Relaxed structures: Pt3TeSSe4

In Pt3TeSSe4, one Se atom in 16 (site 4 of 4) was replaced by Cl or Bi. All runs used one cell of 36 atoms, in which the atoms and the lattice relaxed.

Pt3TeSSe4 (P3m1), relaxed in HSE06+D3(BJ) (doubtful: it relaxed to a cell whose proportions differ from the given one's by over 8%):
{"group": "P3m1", "cell": {"a": 3.741, "c": 14.276}, "sites": [["Pt", "1b", "1/3", "2/3", 0.3279], ["Pt", "1b", "1/3", "2/3", 0.6813], ["Pt", "1b", "1/3", "2/3", 0.9972], ["S", "1c", "2/3", "1/3", 0.7627], ["Se", "1a", 0, 0, 0.2395], ["Se", "1a", 0, 0, 0.9095], ["Se", "1c", "2/3", "1/3", 0.0845], ["Se", "1c", "2/3", "1/3", 0.4153], ["Te", "1a", 0, 0, 0.5821]]}

Cl substituting for Se (site 4 of 4) in Pt3TeSSe4 (P3m1), 1 in 16, relaxed in r2SCAN+D3(BJ):
{"group": "P3m1", "cell": {"a": 7.504, "c": 15.682}, "sites": [["Cl", "1a", 0, 0, 0.0835], ["Pt", "1c", "2/3", "1/3", 0.0031], ["Pt", "1c", "2/3", "1/3", 0.3165], ["Pt", "1c", "2/3", "1/3", 0.678], ["Pt", "3d", 0.1666, 0.3333, 0.6763], ["Pt", "3d", 0.167, 0.334, 0.3151], ["Pt", "3d", 0.1697, 0.3394, 0.0011], ["S", "1b", "1/3", "2/3", 0.2391], ["S", "3d", 0.3359, 0.1679, 0.239], ["Se", "1a", 0, 0, 0.7583], ["Se", "1b", "1/3", "2/3", 0.5943], ["Se", "1b", "1/3", "2/3", 0.9239], ["Se", "3d", 0.0003, 0.5002, 0.085], ["Se", "3d", 0.0026, 0.5013, 0.7591], ["Se", "3d", 0.335, 0.1675, 0.9199], ["Se", "3d", 0.3352, 0.1676, 0.5948], ["Te", "1a", 0, 0, 0.4075], ["Te", "3d", 0.0009, 0.5004, 0.4083]]}

Cl substituting for Se (site 4 of 4) in Pt3TeSSe4 (P3m1), 1 in 16, relaxed in rVV10:
{"group": "P3m1", "cell": {"a": 7.694, "c": 15.502}, "sites": [["Cl", "1a", 0, 0, 0.0869], ["Pt", "1c", "2/3", "1/3", 0.0027], ["Pt", "1c", "2/3", "1/3", 0.3194], ["Pt", "1c", "2/3", "1/3", 0.6748], ["Pt", "3d", 0.1666, 0.3333, 0.6736], ["Pt", "3d", 0.167, 0.334, 0.3177], ["Pt", "3d", 0.1695, 0.339, 0.001], ["S", "1b", "1/3", "2/3", 0.2396], ["S", "3d", 0.3368, 0.1684, 0.2397], ["Se", "1a", 0, 0, 0.7583], ["Se", "1b", "1/3", "2/3", 0.5894], ["Se", "1b", "1/3", "2/3", 0.9213], ["Se", "3d", 0.0024, 0.5012, 0.7591], ["Se", "3d", 0.3344, 0.1672, 0.9175], ["Se", "3d", 0.3346, 0.1673, 0.5897], ["Se", "3d", 0.5, 0, 0.0872], ["Te", "1a", 0, 0, 0.4121], ["Te", "3d", 0.0009, 0.5005, 0.4131]]}

Cl substituting for Se (site 4 of 4) in Pt3TeSSe4 (P3m1), 1 in 16, relaxed in HSE06+D3(BJ) (doubtful: it relaxed to a cell whose proportions differ from the given one's by over 8%):
{"group": "P3m1", "cell": {"a": 7.483, "c": 14.347}, "sites": [["Cl", "1a", 0, 0, 0.0862], ["Pt", "1c", "2/3", "1/3", 0.002], ["Pt", "1c", "2/3", "1/3", 0.321], ["Pt", "1c", "2/3", "1/3", 0.6732], ["Pt", "3d", 0.1666, 0.3333, 0.6718], ["Pt", "3d", 0.167, 0.334, 0.3197], ["Pt", "3d", 0.169, 0.3381, 0.0007], ["S", "1b", "1/3", "2/3", 0.239], ["S", "3d", 0.3359, 0.168, 0.2389], ["Se", "1a", 0, 0, 0.7597], ["Se", "1b", "1/3", "2/3", 0.5849], ["Se", "1b", "1/3", "2/3", 0.9182], ["Se", "3d", 0.0002, 0.5001, 0.0896], ["Se", "3d", 0.0026, 0.5013, 0.7606], ["Se", "3d", 0.3347, 0.1673, 0.5853], ["Se", "3d", 0.3349, 0.1674, 0.9138], ["Te", "1a", 0, 0, 0.4182], ["Te", "3d", 0.0006, 0.5003, 0.4188]]}

Bi substituting for Se (site 4 of 4) in Pt3TeSSe4 (P3m1), 1 in 16, relaxed in r2SCAN+D3(BJ):
{"group": "P3m1", "cell": {"a": 7.559, "c": 15.367}, "sites": [["Bi", "1a", 0, 0, 0.1016], ["Pt", "1c", "2/3", "1/3", 0.0016], ["Pt", "1c", "2/3", "1/3", 0.3185], ["Pt", "1c", "2/3", "1/3", 0.674], ["Pt", "3d", 0.1665, 0.333, 0.6741], ["Pt", "3d", 0.1668, 0.3335, 0.32], ["Pt", "3d", 0.1709, 0.3419, 0.999], ["S", "1b", "1/3", "2/3", 0.2422], ["S", "3d", 0.3301, 0.165, 0.242], ["Se", "1a", 0, 0, 0.757], ["Se", "1b", "1/3", "2/3", 0.5916], ["Se", "1b", "1/3", "2/3", 0.899], ["Se", "3d", 0.0017, 0.5009, 0.7575], ["Se", "3d", 0.0048, 0.5024, 0.0815], ["Se", "3d", 0.3299, 0.1649, 0.9214], ["Se", "3d", 0.3331, 0.1665, 0.5918], ["Te", "1a", 0, 0, 0.414], ["Te", "3d", 0.5003, 0.0007, 0.4127]]}

Bi substituting for Se (site 4 of 4) in Pt3TeSSe4 (P3m1), 1 in 16, relaxed in rVV10:
{"group": "P3m1", "cell": {"a": 7.734, "c": 15.479}, "sites": [["Bi", "1a", 0, 0, 0.1029], ["Pt", "1c", "2/3", "1/3", 0.0014], ["Pt", "1c", "2/3", "1/3", 0.3201], ["Pt", "1c", "2/3", "1/3", 0.6728], ["Pt", "3d", 0.1663, 0.3327, 0.6725], ["Pt", "3d", 0.1669, 0.3337, 0.3218], ["Pt", "3d", 0.1709, 0.3418, 0.9988], ["S", "1b", "1/3", "2/3", 0.2428], ["S", "3d", 0.3301, 0.1651, 0.2429], ["Se", "1a", 0, 0, 0.757], ["Se", "1b", "1/3", "2/3", 0.5887], ["Se", "1b", "1/3", "2/3", 0.8974], ["Se", "3d", 0.0021, 0.5011, 0.7572], ["Se", "3d", 0.005, 0.5025, 0.0827], ["Se", "3d", 0.3298, 0.1649, 0.9198], ["Se", "3d", 0.3333, 0.1666, 0.5892], ["Te", "1a", 0, 0, 0.4167], ["Te", "3d", 0.5003, 0.0006, 0.4153]]}

Bi substituting for Se (site 4 of 4) in Pt3TeSSe4 (P3m1), 1 in 16, relaxed in HSE06+D3(BJ):
{"group": "P3m1", "cell": {"a": 7.515, "c": 14.365}, "sites": [["Bi", "1a", 0, 0, 0.1038], ["Pt", "1c", "2/3", "1/3", 0.0008], ["Pt", "1c", "2/3", "1/3", 0.3231], ["Pt", "1c", "2/3", "1/3", 0.6703], ["Pt", "3d", 0.1664, 0.3327, 0.6707], ["Pt", "3d", 0.167, 0.334, 0.3236], ["Pt", "3d", 0.1713, 0.3426, 0.9974], ["S", "1b", "1/3", "2/3", 0.2421], ["S", "3d", 0.3324, 0.1662, 0.2429], ["Se", "1a", 0, 0, 0.7582], ["Se", "1b", "1/3", "2/3", 0.5849], ["Se", "1b", "1/3", "2/3", 0.8943], ["Se", "3d", 0.0013, 0.5007, 0.7584], ["Se", "3d", 0.0045, 0.5023, 0.0849], ["Se", "3d", 0.3307, 0.1653, 0.9162], ["Se", "3d", 0.333, 0.1665, 0.5849], ["Te", "1a", 0, 0, 0.4219], ["Te", "3d", 0, 0.5, 0.4211]]}
